Relaxed structures: MgAl2O4

In MgAl2O4, one Mg atom in 10 was replaced by V or Ta. All runs used one cell of 70 atoms, in which the atoms and the lattice relaxed.

V substituting for Mg in MgAl2O4 (Cmcm), 1 in 10, spin-polarized, relaxed in HSE06 (doubtful: the result may have an error that comes from the set-up or the analysis):
70
Lattice="-6.9459 4.5899 -0.0014 -6.9459 -4.5899 0.0014 0 -0.0028 9.3739" pbc="T T T"
O -5.553 0.026 0.061
Al -6.959 -1.265 0.672
Al -4.148 -1.265 0.672
Al -9.708 -1.222 0.682
Al -8.345 3.368 0.681
Al -5.553 3.383 0.667
O -8.336 -2.484 1.022
O -5.553 -2.479 1.019
O -9.717 2.106 1.021
O -6.97 2.145 1.001
O -4.137 2.145 1.001
V -5.553 0.926 1.997
O -6.975 -0.499 2.344
O -4.132 -0.499 2.344
O -12.499 -0.438 2.332
O -9.716 -0.437 2.343
O -1.391 -0.437 2.343
Mg -6.946 -3.572 2.354
Mg -11.106 1.018 2.353
Mg -8.32 1.021 2.389
Mg -2.787 1.021 2.389
O -8.331 -2.48 3.663
O -5.553 -2.486 3.656
O -9.722 2.11 3.661
O -6.972 2.121 3.667
O -4.135 2.121 3.667
Al -9.718 -1.23 4.008
Al -6.938 -1.244 4.014
Al -4.169 -1.244 4.014
Al -5.553 3.306 3.958
Al -8.335 3.36 4.006
O -11.106 -0.003 4.687
O -8.328 -0.002 4.686
O -5.553 -0.032 4.734
O -2.779 -0.002 4.686
O -0.001 -0.003 4.687
Al -8.332 -3.354 5.373
Al -5.553 -3.381 5.355
Al -9.721 1.236 5.372
Al -6.943 1.235 5.36
Al -4.164 1.235 5.36
O -9.715 -2.113 5.726
O -6.941 -2.124 5.717
O -4.166 -2.124 5.717
O -8.338 2.477 5.724
O -5.553 2.47 5.704
Mg -5.553 -1.018 6.941
Mg -11.108 -1.013 7
Mg -8.333 -1.019 7.036
Mg -2.774 -1.019 7.036
O -12.499 0.439 7.022
O -9.72 0.443 7.028
O -6.941 0.442 7.029
O -4.166 0.442 7.029
O -1.387 0.443 7.028
Mg -6.945 3.576 6.999
O -9.708 -2.108 8.333
O -6.939 -2.109 8.335
O -4.168 -2.109 8.335
O -8.345 2.482 8.332
O -5.553 2.472 8.336
Al -8.328 -3.358 8.684
Al -5.553 -3.349 8.673
Al -9.725 1.232 8.683
Al -6.964 1.251 8.664
Al -4.143 1.251 8.664
O -6.944 -4.584 9.363
O -11.109 0.006 9.362
O -8.325 -0.004 9.363
O -2.782 -0.004 9.363

V substituting for Mg in MgAl2O4 (Cmcm), 1 in 10, spin-polarized, relaxed in PBEsol (doubtful: the result may have an error that comes from the set-up or the analysis):
70
Lattice="-6.9712 4.6063 -0.001 -6.9712 -4.6063 0.001 0 -0.0021 9.3962" pbc="T T T"
O -5.574 0.029 0.066
Al -6.984 -1.268 0.674
Al -4.164 -1.268 0.674
Al -9.743 -1.223 0.685
Al -8.376 3.383 0.684
Al -5.574 3.39 0.676
O -8.365 -2.495 1.028
O -5.574 -2.491 1.024
O -9.753 2.111 1.027
O -6.996 2.145 1.009
O -4.152 2.145 1.009
V -5.574 0.923 1.981
O -6.989 -0.493 2.349
O -4.158 -0.493 2.349
O -12.545 -0.434 2.337
O -9.747 -0.436 2.349
O -1.401 -0.436 2.349
Mg -6.974 -3.582 2.361
Mg -11.145 1.024 2.36
Mg -8.342 1.029 2.39
Mg -2.806 1.029 2.39
O -8.36 -2.49 3.667
O -5.574 -2.497 3.662
O -9.758 2.116 3.666
O -6.998 2.121 3.671
O -4.15 2.121 3.671
Al -9.753 -1.234 4.016
Al -6.961 -1.246 4.025
Al -4.187 -1.246 4.025
Al -5.574 3.309 3.958
Al -8.366 3.373 4.015
O -11.145 -0.003 4.696
O -8.357 -0.002 4.698
O -2.791 -0.002 4.698
O -0.002 -0.003 4.696
O -5.574 -0.035 4.753
Al -8.362 -3.367 5.386
Al -5.574 -3.397 5.367
Al -9.756 1.24 5.385
Al -6.967 1.238 5.373
Al -4.18 1.238 5.373
O -9.75 -2.117 5.742
O -6.966 -2.13 5.734
O -4.181 -2.13 5.734
O -8.368 2.489 5.741
O -5.574 2.483 5.719
Mg -11.149 -1.018 7.018
Mg -8.363 -1.024 7.05
Mg -5.574 -1.026 6.956
Mg -2.785 -1.024 7.05
O -12.545 0.439 7.039
O -9.754 0.444 7.045
O -6.966 0.443 7.047
O -4.181 0.443 7.047
O -1.393 0.444 7.045
Mg -6.97 3.588 7.016
O -9.744 -2.11 8.352
O -6.963 -2.111 8.352
O -4.184 -2.111 8.352
O -8.375 2.496 8.351
O -5.574 2.485 8.356
Al -8.358 -3.369 8.704
Al -5.574 -3.363 8.694
Al -9.761 1.237 8.703
Al -6.99 1.256 8.684
Al -4.157 1.256 8.684
O -6.97 -4.601 9.387
O -11.148 0.006 9.385
O -8.354 -0.002 9.387
O -2.794 -0.002 9.387

V substituting for Mg in MgAl2O4 (Cmcm), 1 in 10, spin-polarized, relaxed in r2SCAN (doubtful: the result may have an error that comes from the set-up or the analysis):
70
Lattice="-6.9537 4.5957 -0.0013 -6.9537 -4.5957 0.0013 0 -0.0027 9.3863" pbc="T T T"
O -5.56 0.027 0.063
Al -6.967 -1.265 0.674
Al -4.153 -1.265 0.674
Al -9.718 -1.221 0.684
Al -8.355 3.374 0.682
Al -5.56 3.387 0.671
O -8.345 -2.486 1.024
O -5.56 -2.482 1.021
O -9.729 2.109 1.023
O -6.98 2.148 1.003
O -4.139 2.148 1.003
V -5.56 0.929 2.004
O -6.984 -0.498 2.348
O -4.136 -0.498 2.348
O -12.513 -0.436 2.335
O -9.726 -0.436 2.346
O -1.393 -0.436 2.346
Mg -6.954 -3.573 2.357
Mg -11.119 1.022 2.356
Mg -8.328 1.027 2.389
Mg -2.791 1.027 2.389
O -8.341 -2.483 3.666
O -5.56 -2.488 3.66
O -9.733 2.113 3.665
O -6.98 2.123 3.671
O -4.14 2.123 3.671
Al -9.729 -1.231 4.011
Al -6.945 -1.245 4.019
Al -4.174 -1.245 4.019
Al -5.56 3.309 3.96
Al -8.345 3.365 4.01
O -11.118 -0.003 4.693
O -8.337 -0.002 4.692
O -5.56 -0.032 4.74
O -2.782 -0.002 4.692
O -0.001 -0.003 4.693
Al -8.342 -3.359 5.381
Al -5.56 -3.387 5.363
Al -9.731 1.236 5.38
Al -6.95 1.235 5.367
Al -4.169 1.235 5.367
O -9.726 -2.117 5.734
O -6.949 -2.128 5.726
O -4.171 -2.128 5.726
O -8.347 2.479 5.732
O -5.56 2.472 5.713
Mg -11.121 -1.018 7.01
Mg -8.342 -1.023 7.044
Mg -5.56 -1.024 6.952
Mg -2.777 -1.023 7.044
O -12.513 0.438 7.031
O -9.731 0.442 7.037
O -6.949 0.441 7.039
O -4.171 0.441 7.039
O -1.389 0.442 7.037
Mg -6.952 3.578 7.009
O -9.719 -2.111 8.343
O -6.946 -2.111 8.345
O -4.173 -2.111 8.345
O -8.354 2.485 8.341
O -5.56 2.475 8.347
Al -8.337 -3.363 8.694
Al -5.56 -3.355 8.683
Al -9.736 1.233 8.693
Al -6.972 1.252 8.674
Al -4.147 1.252 8.674
O -6.952 -4.59 9.375
O -11.121 0.006 9.374
O -8.334 -0.003 9.375
O -2.785 -0.003 9.375

V substituting for Mg in MgAl2O4 (Cmcm), 1 in 10, spin-polarized, relaxed in r2SCAN+D3(BJ)-ATM (doubtful: the result may have an error that comes from the set-up or the analysis):
70
Lattice="-6.9377 4.5852 -0.0014 -6.9377 -4.5852 0.0014 0 -0.0029 9.3635" pbc="T T T"
O -5.547 0.027 0.062
Al -6.951 -1.262 0.672
Al -4.143 -1.262 0.672
Al -9.696 -1.217 0.682
Al -8.335 3.368 0.68
Al -5.547 3.379 0.669
O -8.325 -2.482 1.023
O -5.547 -2.477 1.02
O -9.706 2.103 1.022
O -6.965 2.143 1.002
O -4.129 2.143 1.002
V -5.547 0.929 2.003
O -6.968 -0.497 2.342
O -4.125 -0.497 2.342
O -12.485 -0.434 2.329
O -9.704 -0.434 2.34
O -1.39 -0.434 2.34
Mg -6.938 -3.563 2.352
Mg -11.093 1.022 2.35
Mg -8.31 1.027 2.38
Mg -2.784 1.027 2.38
O -5.547 -2.484 3.65
O -8.321 -2.479 3.656
O -9.71 2.106 3.654
O -6.963 2.117 3.66
O -4.131 2.117 3.66
Al -9.706 -1.228 4.001
Al -6.93 -1.241 4.01
Al -4.164 -1.241 4.01
Al -5.547 3.303 3.951
Al -8.325 3.357 4
O -11.093 -0.004 4.681
O -8.318 -0.003 4.682
O -5.547 -0.032 4.728
O -2.776 -0.003 4.682
O -6.938 4.582 4.68
Al -8.323 -3.353 5.368
Al -5.547 -3.38 5.351
Al -9.709 1.232 5.366
Al -6.934 1.231 5.354
Al -4.16 1.231 5.354
O -9.704 -2.111 5.721
O -6.933 -2.122 5.713
O -4.161 -2.122 5.713
O -8.328 2.474 5.719
O -5.547 2.468 5.701
Mg -5.547 -1.024 6.939
Mg -11.095 -1.018 6.994
Mg -8.323 -1.023 7.024
Mg -2.771 -1.023 7.024
O -12.485 0.436 7.014
O -9.708 0.441 7.02
O -6.933 0.44 7.022
O -4.161 0.44 7.022
O -1.386 0.441 7.02
Mg -6.936 3.567 6.993
O -9.696 -2.105 8.321
O -6.93 -2.105 8.324
O -4.164 -2.105 8.324
O -8.335 2.48 8.319
O -5.547 2.47 8.326
Al -8.318 -3.355 8.673
Al -5.547 -3.348 8.663
Al -9.714 1.23 8.671
Al -6.956 1.249 8.654
Al -4.138 1.249 8.654
O -6.936 -4.579 9.352
O -11.096 0.006 9.351
O -8.315 -0.003 9.353
O -2.779 -0.003 9.353

Ta substituting for Mg in MgAl2O4 (Cmcm), 1 in 10, spin-polarized, relaxed in HSE06:
70
Lattice="-7.0054 4.5988 0.0118 -7.0054 -4.5988 -0.0118 0 0.0238 9.3453" pbc="T T T"
O -11.214 -0.033 0.004
O -7.004 4.566 0.016
O -5.606 0.044 0.139
Al -9.754 -1.252 0.666
Al -7.006 -1.258 0.664
Al -4.207 -1.258 0.664
Al -8.464 3.347 0.678
Al -5.606 3.38 0.827
O -8.341 -2.495 1.01
O -5.606 -2.459 1.02
O -7.299 1.993 1.023
O -3.914 1.993 1.023
O -9.877 2.104 1.021
Ta -5.606 1.169 2.106
Mg -7.02 -3.524 2.334
O -9.829 -0.452 2.332
O -1.383 -0.452 2.332
O -7.066 -0.439 2.337
O -4.147 -0.439 2.337
Mg -11.198 1.075 2.345
O -12.612 -0.252 2.392
Mg -8.474 1.007 2.371
Mg -2.739 1.007 2.371
O -8.412 -2.469 3.639
O -6.985 2.11 3.641
O -4.227 2.11 3.641
O -5.606 -2.42 3.659
O -9.806 2.13 3.651
Al -9.814 -1.227 3.989
Al -7.009 -1.214 4.012
Al -4.204 -1.214 4.012
Al -8.404 3.372 4.001
Al -5.606 3.394 3.959
O -11.203 0.01 4.681
O -8.404 0.013 4.671
O -2.809 0.013 4.671
O -0.01 0.01 4.681
O -5.606 -0.025 4.798
Al -5.606 -3.352 5.339
Al -8.414 -3.344 5.349
Al -9.804 1.255 5.361
Al -6.995 1.253 5.373
Al -4.218 1.253 5.373
O -9.827 -2.113 5.673
O -7.021 -2.115 5.698
O -4.192 -2.115 5.698
O -8.391 2.486 5.684
O -5.606 2.501 5.712
Mg -5.606 -1 6.913
Mg -11.212 -0.986 7.001
O -12.612 0.456 7.009
O -9.815 0.459 7.005
O -7.003 0.465 7.036
O -4.21 0.465 7.036
O -1.397 0.459 7.005
Mg -7.006 3.612 7.013
Mg -8.408 -0.989 7.055
Mg -2.805 -0.989 7.055
O -9.767 -2.106 8.273
O -6.981 -2.1 8.301
O -4.232 -2.1 8.301
O -8.451 2.493 8.285
O -5.606 2.477 8.417
Al -8.38 -3.354 8.651
Al -5.606 -3.353 8.658
Al -9.838 1.245 8.663
Al -7.058 1.285 8.661
Al -4.155 1.285 8.661
O -8.431 -0.035 9.288
O -2.782 -0.035 9.288

Ta substituting for Mg in MgAl2O4 (Cmcm), 1 in 10, spin-polarized, relaxed in PBEsol:
70
Lattice="-7.0351 4.6181 0.0131 -7.0351 -4.6181 -0.0131 0 0.0265 9.3665" pbc="T T T"
O -11.26 -0.036 0.005
O -7.035 4.582 0.018
O -5.63 0.055 0.143
Al -9.8 -1.266 0.67
Al -7.038 -1.258 0.662
Al -4.223 -1.258 0.662
Al -8.495 3.352 0.683
Al -5.63 3.417 0.842
O -8.373 -2.507 1.016
O -5.63 -2.465 1.021
O -7.343 1.966 1.038
O -3.917 1.966 1.038
O -9.922 2.111 1.029
Ta -5.63 1.188 2.107
Mg -7.052 -3.526 2.339
O -9.876 -0.456 2.335
O -1.385 -0.456 2.335
O -7.082 -0.423 2.339
O -4.178 -0.423 2.339
O -12.665 -0.222 2.408
Mg -8.515 1.005 2.394
Mg -2.745 1.005 2.394
Mg -11.243 1.092 2.352
O -8.445 -2.476 3.643
O -7.011 2.106 3.638
O -4.249 2.106 3.638
O -5.63 -2.423 3.664
O -9.851 2.142 3.656
Al -9.857 -1.23 3.996
Al -7.035 -1.21 4.02
Al -4.225 -1.21 4.02
Al -8.438 3.388 4.009
Al -5.63 3.411 3.958
O -11.248 0.01 4.692
O -8.441 0.017 4.674
O -2.82 0.017 4.674
O -0.012 0.01 4.692
O -5.63 -0.026 4.815
Al -5.63 -3.366 5.348
Al -8.448 -3.356 5.362
Al -9.847 1.263 5.375
Al -7.022 1.259 5.386
Al -4.238 1.259 5.386
O -9.872 -2.118 5.684
O -7.052 -2.118 5.712
O -4.208 -2.118 5.712
O -8.423 2.5 5.697
O -5.63 2.518 5.718
Mg -5.63 -1.007 6.925
Mg -11.261 -0.99 7.018
O -12.665 0.46 7.024
O -9.857 0.461 7.021
O -1.403 0.461 7.021
Mg -7.034 3.628 7.031
Mg -8.443 -0.992 7.079
Mg -2.817 -0.992 7.079
O -7.031 0.466 7.051
O -4.23 0.466 7.051
O -9.814 -2.114 8.292
O -7.011 -2.104 8.315
O -4.249 -2.104 8.315
O -8.481 2.504 8.305
O -5.63 2.496 8.425
Al -8.419 -3.371 8.672
Al -5.63 -3.362 8.674
Al -9.876 1.247 8.685
Al -7.081 1.292 8.68
Al -4.179 1.292 8.68
O -8.471 -0.044 9.297
O -2.79 -0.044 9.297

Ta substituting for Mg in MgAl2O4 (Cmcm), 1 in 10, spin-polarized, relaxed in r2SCAN:
70
Lattice="-7.0143 4.6048 0.0124 -7.0143 -4.6048 -0.0124 0 0.0249 9.3594" pbc="T T T"
O -11.228 -0.033 0.003
O -7.013 4.571 0.015
O -5.613 0.044 0.134
Al -9.766 -1.255 0.669
Al -7.014 -1.258 0.665
Al -4.213 -1.258 0.665
Al -8.475 3.35 0.681
Al -5.613 3.392 0.829
O -8.349 -2.497 1.012
O -5.613 -2.46 1.02
O -7.314 1.989 1.027
O -3.913 1.989 1.027
O -9.892 2.108 1.024
Ta -5.613 1.181 2.115
Mg -7.029 -3.524 2.336
O -9.842 -0.451 2.335
O -1.385 -0.451 2.335
O -7.074 -0.436 2.339
O -4.152 -0.436 2.339
Mg -11.213 1.081 2.349
O -12.628 -0.246 2.395
Mg -8.487 1.01 2.38
Mg -2.74 1.01 2.38
O -8.422 -2.47 3.644
O -6.998 2.114 3.648
O -4.229 2.114 3.648
O -5.613 -2.42 3.662
O -9.82 2.135 3.656
Al -9.826 -1.226 3.995
Al -7.017 -1.213 4.016
Al -4.21 -1.213 4.016
Al -8.415 3.379 4.007
Al -5.613 3.402 3.963
O -11.217 0.011 4.687
O -8.415 0.014 4.676
O -2.812 0.014 4.676
O -0.01 0.011 4.687
O -5.613 -0.025 4.806
Al -5.613 -3.356 5.348
Al -8.423 -3.348 5.358
Al -9.818 1.257 5.371
Al -7.004 1.255 5.384
Al -4.223 1.255 5.384
O -9.839 -2.115 5.683
O -7.029 -2.117 5.706
O -4.198 -2.117 5.706
O -8.403 2.489 5.695
O -5.613 2.505 5.72
Mg -5.613 -1.004 6.923
Mg -11.226 -0.991 7.014
O -12.628 0.455 7.019
O -9.829 0.458 7.015
O -7.012 0.465 7.046
O -4.215 0.465 7.046
O -1.398 0.458 7.015
Mg -7.015 3.613 7.026
Mg -8.419 -0.993 7.067
Mg -2.808 -0.993 7.067
O -9.781 -2.11 8.286
O -6.99 -2.103 8.312
O -4.237 -2.103 8.312
O -8.46 2.495 8.298
O -5.613 2.48 8.426
Al -8.391 -3.36 8.663
Al -5.613 -3.356 8.667
Al -9.85 1.245 8.675
Al -7.066 1.285 8.674
Al -4.161 1.285 8.674
O -8.444 -0.036 9.299
O -2.783 -0.036 9.299

Ta substituting for Mg in MgAl2O4 (Cmcm), 1 in 10, spin-polarized, relaxed in r2SCAN+D3(BJ)-ATM:
70
Lattice="-6.9966 4.5937 0.0106 -6.9966 -4.5937 -0.0106 0 0.0213 9.3385" pbc="T T T"
O -11.198 -0.031 0.002
O -6.997 4.563 0.013
O -5.599 0.042 0.131
Al -6.997 -1.256 0.664
Al -4.201 -1.256 0.664
Al -9.743 -1.244 0.666
Al -8.452 3.35 0.676
Al -5.599 3.367 0.823
O -8.333 -2.491 1.011
O -5.599 -2.457 1.022
O -7.283 2.002 1.021
O -3.916 2.002 1.021
O -9.862 2.103 1.022
Ta -5.599 1.166 2.117
Mg -7.009 -3.518 2.332
O -9.817 -0.448 2.331
O -7.061 -0.439 2.335
O -4.137 -0.439 2.335
O -1.381 -0.448 2.331
Mg -11.186 1.076 2.342
O -12.596 -0.256 2.385
Mg -8.464 1.014 2.366
Mg -2.734 1.014 2.366
O -8.4 -2.467 3.636
O -9.795 2.126 3.646
O -6.984 2.104 3.64
O -4.215 2.104 3.64
O -5.599 -2.421 3.653
Al -9.801 -1.224 3.986
Al -7 -1.213 4.008
Al -4.199 -1.213 4.008
Al -8.395 3.369 3.997
Al -5.599 3.389 3.952
O -11.19 0.008 4.676
O -8.394 0.01 4.671
O -2.804 0.01 4.671
O -0.009 0.008 4.676
O -5.599 -0.028 4.794
Al -5.599 -3.353 5.337
Al -8.402 -3.344 5.347
Al -9.793 1.25 5.357
Al -6.987 1.248 5.372
Al -4.211 1.248 5.372
O -9.813 -2.111 5.674
O -7.011 -2.114 5.696
O -4.187 -2.114 5.696
O -8.383 2.483 5.684
O -5.599 2.496 5.708
Mg -5.599 -1.008 6.916
Mg -11.197 -0.994 7.001
Mg -8.398 -0.996 7.04
Mg -2.801 -0.996 7.04
O -12.596 0.451 7.004
O -9.803 0.454 7
O -6.994 0.46 7.031
O -4.205 0.46 7.031
O -1.396 0.454 7
Mg -6.998 3.6 7.011
O -9.756 -2.104 8.266
O -6.972 -2.099 8.294
O -4.226 -2.099 8.294
O -8.439 2.49 8.277
O -5.599 2.474 8.406
Al -8.37 -3.352 8.643
Al -5.599 -3.356 8.653
Al -9.825 1.242 8.654
Al -7.048 1.279 8.654
Al -4.15 1.279 8.654
O -8.418 -0.032 9.284
O -2.781 -0.032 9.284
